Crystal record: Pd5Cu4Ge2Sb (P3m1)

This crystal was modelled from Ni5Cu4Sn2Sb (P3m1; itself made from Ni3Sn by substitution) by replacing Sn by Ge, then replacing Ni by Pd.

The geometry is from PBEsol (VASP, 500 eV cutoff) under symmetry constraints. Values from the machine-learned potential PET-OMat-S follow a separate relaxation.

Computing times, on virtual CPUs of a shared Intel Xeon server
Method | k-points | One run
PBEsol (VASP) | 9×9×3 | 3.4 min on 2 CPUs
r2SCAN (VASP) | 9×9×3 | 5.6 min on 4 CPUs
PET-OMat-S | n/a | under 1 s on 1 CPU
One run is the wall time to compute the 12-atom cell from scratch, at fixed geometry with those k-points, plus any analysis of its bands, orbitals and charges, which differs between methods.

A machine-learned potential finds that this structure, once disturbed, distorts and gains at least 31 meV per atom. The density of states is a broadened average over interpolated bands, and can be 20% or more from the value at the Fermi level itself.

data_Pd5Cu4Ge2Sb
_symmetry_space_group_name_H-M 'P3m1'
_symmetry_Int_Tables_number 156
_cell_length_a 4.216
_cell_length_b 4.216
_cell_length_c 11.165
_cell_angle_alpha 90
_cell_angle_beta 90
_cell_angle_gamma 120
loop_
_atom_site_label
_atom_site_fract_x
_atom_site_fract_y
_atom_site_fract_z
Pd1 0.3333 0.6667 0.233
Pd2 0 0 0.4305
Pd3 0.6667 0.3333 0.5845
Pd4 0.6667 0.3333 0.8536
Pd5 0 0 0.7133
Cu1 0.6667 0.3333 0.0889
Cu2 0 0 0.1521
Cu3 0.3333 0.6667 0.4816
Cu4 0.3333 0.6667 0
Ge1 0 0 0.9381
Ge2 0.3333 0.6667 0.6931
Sb1 0.6667 0.3333 0.3312

Method | Formation energy (eV/atom) | Volume per atom (Å³) | Density of states within 0.4 eV of E_F (states/eV per atom)
PBEsol | −0.245 | 14.32 | 0.35
PET-OMat-S | −0.224 | 15.00 | n/a

It has no band gap in PBEsol.

At 0 K, PET-OMat-S finds it unstable against strain.